Relaxed structures: SnSi2Ge3

One point defect at a time was put into SnSi2Ge3: Si vacancy (next to 2 Si and 2 Sn); Ge vacancy (site 6 of 6); Ge-on-Sn antisite (site 1 of 2). The perfect cell has 24 atoms. Its lattice was held, and the atoms relaxed.

SnSi2Ge3 (Pmm2), relaxed in r2SCAN:
{"group": "Pmm2", "cell": {"a": 4.053, "b": 4.063, "c": 17.256}, "sites": [["Ge", "1a", 0, 0, 0.996], ["Ge", "1c", 0.5, 0, 0.078], ["Ge", "1c", 0.5, 0, 0.759], ["Ge", "1d", 0.5, 0.5, 0.1587], ["Ge", "1d", 0.5, 0.5, 0.4966], ["Ge", "1d", 0.5, 0.5, 0.84], ["Si", "1a", 0, 0, 0.3434], ["Si", "1b", 0, 0.5, 0.5747], ["Si", "1b", 0, 0.5, 0.9182], ["Si", "1c", 0.5, 0, 0.4179], ["Sn", "1a", 0, 0, 0.6652], ["Sn", "1b", 0, 0.5, 0.2525]]}

SnSi2Ge3 (Pmm2), relaxed in PBEsol:
{"group": "Pmm2", "cell": {"a": 4.044, "b": 4.064, "c": 17.215}, "sites": [["Ge", "1a", 0, 0, 0.0781], ["Ge", "1a", 0, 0, 0.7589], ["Ge", "1b", 0, 0.5, 0.1588], ["Ge", "1b", 0, 0.5, 0.4964], ["Ge", "1b", 0, 0.5, 0.8399], ["Ge", "1c", 0.5, 0, 0.9958], ["Si", "1a", 0, 0, 0.418], ["Si", "1c", 0.5, 0, 0.3436], ["Si", "1d", 0.5, 0.5, 0.5746], ["Si", "1d", 0.5, 0.5, 0.9182], ["Sn", "1c", 0.5, 0, 0.6648], ["Sn", "1d", 0.5, 0.5, 0.253]]}

SnSi2Ge3 (Pmm2), relaxed in r2SCAN+SOC:
{"group": "Pmm2", "cell": {"a": 4.053, "b": 4.062, "c": 17.254}, "sites": [["Ge", "1a", 0, 0, 0.996], ["Ge", "1c", 0.5, 0, 0.078], ["Ge", "1c", 0.5, 0, 0.7589], ["Ge", "1d", 0.5, 0.5, 0.1587], ["Ge", "1d", 0.5, 0.5, 0.4966], ["Ge", "1d", 0.5, 0.5, 0.84], ["Si", "1a", 0, 0, 0.3434], ["Si", "1b", 0, 0.5, 0.5747], ["Si", "1b", 0, 0.5, 0.9182], ["Si", "1c", 0.5, 0, 0.4179], ["Sn", "1a", 0, 0, 0.6652], ["Sn", "1b", 0, 0.5, 0.2525]]}

A neutral Si vacancy (next to 2 Si and 2 Sn) in SnSi2Ge3 (Pmm2), 24-atom cell, relaxed in r2SCAN:
23
Lattice="-4.0629 4.0532 0 4.0629 4.0532 0 0 -4.0532 -17.256" pbc="T T T"
Ge 0 4.053 -17.207
Si -2.015 0 -15.878
Si 2.015 0 -15.878
Ge -2.031 2.027 -14.496
Ge 2.031 2.027 -14.496
Ge 0 -2.032 -13.069
Ge 0 2.032 -13.069
Sn 0 0 -11.41
Sn 0 4.053 -11.409
Si -2.029 0 -9.814
Si 2.029 0 -9.814
Ge -2.031 2.027 -8.424
Ge 2.031 2.027 -8.424
Si 0 1.979 -7.042
Si 0 6.127 -7.042
Si 0 0 -5.819
Sn -1.689 4.053 -4.585
Sn 1.689 4.053 -4.585
Ge -2.031 2.027 -2.875
Ge 2.031 2.027 -2.875
Ge 0 1.968 -1.448
Ge 0 6.139 -1.448
Ge 0 4.053 -0.036

A neutral Si vacancy (next to 2 Si and 2 Sn) in SnSi2Ge3 (Pmm2), 24-atom cell, relaxed in PBEsol:
23
Lattice="-4.0641 4.0436 0 4.0641 4.0436 0 0 -4.0436 -17.2147" pbc="T T T"
Ge 0 4.044 -17.175
Si -2.009 0 -15.851
Si 2.009 0 -15.851
Ge -2.032 2.022 -14.451
Ge 2.032 2.022 -14.451
Ge 0 -2.044 -13.013
Ge 0 2.044 -13.013
Sn 0 0 -11.359
Sn 0 4.044 -11.299
Si -2.002 0 -9.728
Si 2.002 0 -9.728
Ge -2.032 2.022 -8.334
Ge 2.032 2.022 -8.334
Si 0 2.086 -6.915
Si 0 6.001 -6.915
Si 0 0 -5.865
Sn -1.619 4.044 -4.729
Sn 1.619 4.044 -4.729
Ge -2.032 2.022 -2.933
Ge 2.032 2.022 -2.933
Ge 0 1.954 -1.493
Ge 0 6.133 -1.493
Ge 0 4.044 -0.07

A neutral Si vacancy (next to 2 Si and 2 Sn) in SnSi2Ge3 (Pmm2), 24-atom cell, relaxed in r2SCAN+SOC:
23
Lattice="-4.0622 4.0526 0 4.0622 4.0526 0 0 -4.0526 -17.2538" pbc="T T T"
Ge 0 4.053 -17.204
Si -2.015 0 -15.875
Si 2.015 0 -15.875
Ge -2.031 2.026 -14.494
Ge 2.031 2.026 -14.494
Ge 0 -2.031 -13.068
Ge 0 2.031 -13.068
Sn 0 0 -11.408
Sn 0 4.053 -11.41
Si -2.03 0 -9.816
Si 2.03 0 -9.816
Ge -2.031 2.026 -8.425
Ge 2.031 2.026 -8.425
Si 0 1.975 -7.045
Si 0 6.13 -7.045
Si 0 0 -5.814
Sn -1.69 4.053 -4.582
Sn 1.69 4.053 -4.582
Ge -2.031 2.026 -2.872
Ge 2.031 2.026 -2.872
Ge 0 1.968 -1.447
Ge 0 6.137 -1.447
Ge 0 4.053 -0.033

A neutral Ge vacancy (site 6 of 6) in SnSi2Ge3 (Pmm2), 24-atom cell, relaxed in r2SCAN:
23
Lattice="-4.0629 4.0532 0 4.0629 4.0532 0 0 -4.0532 -17.256" pbc="T T T"
Si -2.031 0 -15.964
Si 2.031 0 -15.964
Ge -2.042 2.027 -14.576
Ge 2.042 2.027 -14.576
Ge 0 2.027 -13.158
Ge 0 -2.027 -13.149
Sn 0 0.007 -11.506
Sn 0 4.047 -11.506
Si -2.031 0 -9.919
Si 2.031 0 -9.919
Ge -2.038 2.027 -8.552
Ge 2.038 2.027 -8.552
Si 0 2.027 -7.18
Si 0 6.08 -7.147
Si 0 0.028 -5.859
Si 0 4.026 -5.859
Sn -2.031 4.053 -4.234
Sn 2.031 4.053 -4.234
Ge -2.309 2.027 -2.482
Ge 2.309 2.027 -2.482
Ge 0 2.027 -1.54
Ge 0 0.061 -0.055
Ge 0 3.992 -0.055

A neutral Ge vacancy (site 6 of 6) in SnSi2Ge3 (Pmm2), 24-atom cell, relaxed in PBEsol:
23
Lattice="-4.0641 4.0436 0 4.0641 4.0436 0 0 -4.0436 -17.2147" pbc="T T T"
Si -2.032 0 -15.982
Si 2.032 0 -15.982
Ge -2.059 2.022 -14.587
Ge 2.059 2.022 -14.587
Ge 0 2.022 -13.176
Ge 0 -2.022 -13.131
Sn 0 0.018 -11.487
Sn 0 4.026 -11.487
Si -2.032 0 -9.891
Si 2.032 0 -9.891
Ge -2.046 2.022 -8.513
Ge 2.046 2.022 -8.513
Si 0 2.022 -7.148
Si 0 6.065 -7.087
Si 0 0.04 -5.807
Si 0 4.004 -5.807
Sn -2.032 4.044 -4.173
Sn 2.032 4.044 -4.173
Ge -2.432 2.022 -2.364
Ge 2.432 2.022 -2.364
Ge 0 2.022 -1.6
Ge 0 0.019 -0.134
Ge 0 4.024 -0.134

A neutral Ge vacancy (site 6 of 6) in SnSi2Ge3 (Pmm2), 24-atom cell, relaxed in r2SCAN+SOC:
23
Lattice="-4.0622 4.0526 0 4.0622 4.0526 0 0 -4.0526 -17.2538" pbc="T T T"
Si -2.031 0 -15.962
Si 2.031 0 -15.962
Ge -2.041 2.026 -14.574
Ge 2.041 2.026 -14.574
Ge 0 2.026 -13.155
Ge 0 -2.026 -13.147
Sn 0 0.006 -11.505
Sn 0 4.046 -11.505
Si -2.031 0 -9.917
Si 2.031 0 -9.917
Ge -2.038 2.026 -8.551
Ge 2.038 2.026 -8.551
Si 0 2.026 -7.179
Si 0 6.079 -7.145
Si 0 0.028 -5.857
Si 0 4.024 -5.857
Sn -2.031 4.053 -4.233
Sn 2.031 4.053 -4.233
Ge -2.309 2.026 -2.485
Ge 2.309 2.026 -2.485
Ge 0 2.026 -1.537
Ge 0 0.058 -0.057
Ge 0 3.994 -0.057

A neutral Ge-on-Sn antisite (site 1 of 2) in SnSi2Ge3 (Pmm2), 24-atom cell, relaxed in r2SCAN:
24
Lattice="-4.0629 4.0532 0 4.0629 4.0532 0 0 -4.0532 -17.256" pbc="T T T"
Ge 0 0 -17.172
Ge 0 4.053 -17.128
Si -2.007 0 -15.788
Si 2.007 0 -15.788
Ge -2.031 2.027 -14.421
Ge 2.031 2.027 -14.421
Ge 0 -2.112 -12.999
Ge 0 2.112 -12.999
Sn 0 0 -11.476
Ge 0 4.053 -11.472
Si -2.121 0 -10.013
Si 2.121 0 -10.013
Ge -2.031 2.027 -8.644
Ge 2.031 2.027 -8.644
Si 0 2.002 -7.267
Si 0 6.105 -7.267
Si 0 4.053 -5.988
Si 0 0 -5.941
Sn -2.017 4.053 -4.376
Sn 2.017 4.053 -4.376
Ge -2.031 2.027 -2.738
Ge 2.031 2.027 -2.738
Ge 0 2.015 -1.327
Ge 0 6.091 -1.327

A neutral Ge-on-Sn antisite (site 1 of 2) in SnSi2Ge3 (Pmm2), 24-atom cell, relaxed in PBEsol:
24
Lattice="-4.0641 4.0436 0 4.0641 4.0436 0 0 -4.0436 -17.2147" pbc="T T T"
Ge 0 0 -17.131
Ge 0 4.044 -17.081
Si -2.006 0 -15.751
Si 2.006 0 -15.751
Ge -2.032 2.022 -14.385
Ge 2.032 2.022 -14.385
Ge 0 -2.108 -12.967
Ge 0 2.108 -12.967
Sn 0 0 -11.441
Ge 0 4.044 -11.439
Si -2.122 0 -9.986
Si 2.122 0 -9.986
Ge -2.032 2.022 -8.619
Ge 2.032 2.022 -8.619
Si 0 1.995 -7.252
Si 0 6.092 -7.252
Si 0 4.044 -5.981
Si 0 0 -5.926
Sn -2.015 4.044 -4.375
Sn 2.015 4.044 -4.375
Ge -2.032 2.022 -2.734
Ge 2.032 2.022 -2.734
Ge 0 2.008 -1.327
Ge 0 6.079 -1.327

A neutral Ge-on-Sn antisite (site 1 of 2) in SnSi2Ge3 (Pmm2), 24-atom cell, relaxed in r2SCAN+SOC:
24
Lattice="-4.0622 4.0526 0 4.0622 4.0526 0 0 -4.0526 -17.2538" pbc="T T T"
Ge 0 0 -17.17
Ge 0 4.053 -17.127
Si -2.007 0 -15.786
Si 2.007 0 -15.786
Ge -2.031 2.026 -14.42
Ge 2.031 2.026 -14.42
Ge 0 -2.112 -12.997
Ge 0 2.112 -12.997
Sn 0 0 -11.474
Ge 0 4.053 -11.471
Si -2.12 0 -10.012
Si 2.12 0 -10.012
Ge -2.031 2.026 -8.643
Ge 2.031 2.026 -8.643
Si 0 2.002 -7.266
Si 0 6.103 -7.266
Si 0 4.053 -5.987
Si 0 0 -5.94
Sn -2.017 4.053 -4.376
Sn 2.017 4.053 -4.376
Ge -2.031 2.026 -2.739
Ge 2.031 2.026 -2.739
Ge 0 2.015 -1.327
Ge 0 6.09 -1.327
